Relaxed structures: MgSn2ZnO4

In MgSn2ZnO4, every Mg atom was replaced by Cu, Ge or Hg. Each began in the structure of MgSn2ZnO4, and the atoms and the lattice relaxed within its symmetry.

MgSn2ZnO4 (P4mm), unstable to distortion according to a learned potential, relaxed in rev-vdW-DF2 (VASP):
{"group": "P4mm", "cell": {"a": 3.875, "c": 9.389}, "sites": [["Mg", "1a", 0, 0, 0.5635], ["O", "2c", 0, 0.5, 0.0186], ["O", "2c", 0, 0.5, 0.5121], ["Sn", "1b", 0.5, 0.5, 0.3947], ["Sn", "1b", 0.5, 0.5, 0.9009], ["Zn", "1a", 0, 0, 0.0796]]}

CuSn2ZnO4 (P4mm), unstable to distortion according to a learned potential, relaxed in rev-vdW-DF2 (VASP):
{"group": "P4mm", "cell": {"a": 3.861, "c": 8.931}, "sites": [["Cu", "1a", 0, 0, 0.5645], ["O", "2c", 0, 0.5, 0.015], ["O", "2c", 0, 0.5, 0.5248], ["Sn", "1b", 0.5, 0.5, 0.3949], ["Sn", "1b", 0.5, 0.5, 0.8866], ["Zn", "1a", 0, 0, 0.0745]]}
